Relaxed structures: Ni2AuIn4

Films of Ni2AuIn4 with (10-11) faces were cut to different thicknesses. Each has the bulk's composition, and bare surfaces. Indices refer to the conventional cell of the ordered crystal (R-3m). The in-plane lattice was held at the bulk's, and all atoms relaxed.

The (10-11) surface of Ni2AuIn4 (R-3m), 3.6 Å film, relaxed in r2SCAN:
7
Lattice="9.3606 -0.0011 0 -0.94 4.0894 0 0 0 15.789" pbc="T T F"
In 3.415 0.785 6.993
In 6.449 3.635 7.057
Ni 5.781 1.329 7.885
Au 8.421 1.936 7.894
Ni 1.7 2.544 7.903
In 1.032 0.237 8.732
In 4.066 3.087 8.796

The (10-11) surface of Ni2AuIn4 (R-3m), 3.6 Å film, relaxed in PBEsol:
7
Lattice="9.3055 0 0 -0.934 4.0633 0 0 0 15.789" pbc="T T F"
In 3.41 0.784 6.972
In 6.402 3.611 7.069
Ni 5.747 1.321 7.915
Au 8.371 1.924 7.894
Ni 1.691 2.528 7.874
In 1.035 0.238 8.72
In 4.027 3.065 8.817

The (10-11) surface of Ni2AuIn4 (R-3m), 7.2 Å film, relaxed in r2SCAN:
14
Lattice="9.3606 -0.0011 0 -0.94 4.0894 0 0 0 19.368" pbc="T T F"
In 6.666 3.685 6.82
In 3.264 0.75 7.075
Ni 5.901 1.356 7.591
Au 8.511 1.956 7.939
Ni 1.669 2.536 8.189
In 4.254 3.131 8.627
In 0.936 0.215 9.234
In 6.545 1.505 10.134
In 2.287 2.678 10.741
Ni 4.872 3.273 11.179
Au 7.391 3.852 11.429
Ni 1.581 0.363 11.777
In 4.218 0.97 12.293
In -0.125 2.124 12.548

The (10-11) surface of Ni2AuIn4 (R-3m), 7.2 Å film, relaxed in PBEsol:
14
Lattice="9.3055 0 0 -0.934 4.0633 0 0 0 19.368" pbc="T T F"
In 6.626 3.662 6.833
In 3.23 0.742 7.091
Ni 5.855 1.346 7.592
Au 8.457 1.944 7.942
Ni 1.651 2.519 8.198
In 4.228 3.111 8.634
In 0.911 0.209 9.248
In 6.526 1.5 10.12
In 2.276 2.662 10.734
Ni 4.852 3.254 11.17
Au 7.352 3.829 11.426
Ni 1.582 0.364 11.776
In 4.208 0.967 12.277
In -0.122 2.111 12.535

The (10-11) surface of Ni2AuIn4 (R-3m), 10.7 Å film, relaxed in r2SCAN:
21
Lattice="9.3606 -0.0011 0 -0.94 4.0894 0 0 0 22.947" pbc="T T F"
In 6.682 3.689 6.801
In 3.248 0.747 7.184
Ni 5.905 1.357 7.576
Au 8.518 1.958 7.915
Ni 1.666 2.536 8.211
In 4.27 3.134 8.591
In 0.908 0.209 9.261
In 6.609 1.519 10.111
In 2.289 2.679 10.741
Ni 4.939 3.288 11.14
Au 7.481 3.872 11.473
Ni 1.602 0.368 11.807
In 4.252 0.977 12.206
In -0.068 2.137 12.836
In 5.633 3.448 13.686
In 2.271 0.522 14.356
Ni 4.875 1.121 14.736
Au 7.384 1.697 15.031
Ni 0.637 2.299 15.371
In 3.293 2.91 15.763
In 8.28 4.056 16.146

The (10-11) surface of Ni2AuIn4 (R-3m), 10.7 Å film, relaxed in PBEsol:
21
Lattice="9.3055 0 0 -0.934 4.0633 0 0 0 22.947" pbc="T T F"
In 6.632 3.663 6.818
In 3.224 0.741 7.211
Ni 5.857 1.346 7.589
Au 8.463 1.945 7.917
Ni 1.646 2.517 8.229
In 4.242 3.114 8.619
In 0.881 0.203 9.275
In 6.592 1.515 10.108
In 2.266 2.66 10.751
Ni 4.912 3.268 11.141
Au 7.437 3.849 11.473
Ni 1.592 0.366 11.806
In 4.237 0.974 12.196
In -0.088 2.119 12.839
In 5.622 3.431 13.672
In 2.261 0.52 14.328
Ni 4.857 1.116 14.718
Au 7.346 1.689 15.03
Ni 0.646 2.288 15.358
In 3.28 2.893 15.736
In 8.243 4.034 16.129
